Relaxed structures: In3GaS6

In In3GaS6, one In atom in 9 (site 3 of 3) was replaced by Ge, Sn or Hg. All runs used one cell of 30 atoms, in which the atoms and the lattice relaxed.

Ge substituting for In (site 3 of 3) in In3GaS6 (R3), 1 in 9, spin-polarized, relaxed in PBEsol (GPAW):
30
Lattice="-3.2194 5.5761 0 6.4387 0 0 0 0 -17.3214" pbc="T T T"
In 0 3.717 -16.905
S 4.273 0.265 -15.914
S 1.312 1.743 -15.914
S 4.073 3.568 -15.914
Ge 0 0 -14.776
In 3.219 1.859 -14.017
S -0.867 1.769 -13.026
S 2.121 3.941 -13.026
S -1.254 5.442 -13.026
Ga 0 3.717 -11.862
In 0 0 -11.233
S 0.95 2.107 -10.165
S -1.87 3.7 -10.165
S 0.92 5.346 -10.165
In 3.219 1.859 -9.063
In 0 3.717 -8.227
S 2.132 0.209 -7.209
S 5.192 1.741 -7.209
S 2.335 3.626 -7.209
Ga 0 0 -6.068
In 3.219 1.859 -5.42
S 0.922 1.62 -4.357
S -2.277 3.968 -4.357
S 1.355 5.564 -4.357
In 0 3.717 -3.28
In 0 0 -2.415
S -1.082 2.084 -1.408
S 1.956 3.597 -1.408
S -0.874 5.471 -1.408
Ga 3.219 1.859 -0.319

Sn substituting for In (site 3 of 3) in In3GaS6 (R3), 1 in 9, relaxed in PBEsol (GPAW):
30
Lattice="-3.235 5.6032 0 6.47 0 0 0 0 -17.4562" pbc="T T T"
In 0 3.735 -17.118
S 4.225 0.267 -16.096
S 1.354 1.811 -16.096
S 4.126 3.525 -16.096
Sn 0 0 -14.87
In 3.235 1.868 -14.145
S -0.911 1.804 -13.056
S 2.128 3.912 -13.056
S -1.217 5.49 -13.056
Ga 0 3.735 -11.859
In 0 0 -11.277
S 0.941 2.107 -10.192
S -1.881 3.734 -10.192
S 0.94 5.365 -10.192
In 3.235 1.868 -9.116
In 0 3.735 -8.246
S 2.143 0.214 -7.256
S 5.213 1.748 -7.256
S 2.349 3.64 -7.256
Ga 0 0 -6.12
In 3.235 1.868 -5.466
S 0.926 1.63 -4.412
S -2.286 3.986 -4.412
S 1.36 5.59 -4.412
In 0 3.735 -3.337
In 0 0 -2.48
S -1.083 2.085 -1.464
S 1.971 3.623 -1.464
S -0.888 5.499 -1.464
Ga 3.235 1.868 -0.383

Hg substituting for In (site 3 of 3) in In3GaS6 (R3), 1 in 9, relaxed in PBEsol (GPAW):
30
Lattice="-3.2301 5.5947 0 6.4602 0 0 0 0 -17.3924" pbc="T T T"
In 0 3.73 -17.041
S 4.102 0.28 -15.97
S 1.421 1.903 -15.97
S 4.167 3.413 -15.97
Hg 0 0 -15.076
In 3.23 1.865 -13.923
S -0.867 1.802 -13.026
S 2.103 3.943 -13.026
S -1.236 5.444 -13.026
Ga 0 3.73 -11.86
In 0 0 -11.303
S 0.939 2.099 -10.162
S -1.882 3.732 -10.162
S 0.942 5.358 -10.162
In 3.23 1.865 -9.106
In 0 3.73 -8.241
S 2.141 0.213 -7.231
S 5.205 1.748 -7.231
S 2.344 3.634 -7.231
Ga 0 0 -6.11
In 3.23 1.865 -5.447
S 0.921 1.631 -4.395
S -2.278 3.982 -4.395
S 1.357 5.577 -4.395
In 0 3.73 -3.302
In 0 0 -2.47
S -1.082 2.07 -1.445
S 1.978 3.623 -1.445
S -0.896 5.497 -1.445
Ga 3.23 1.865 -0.319
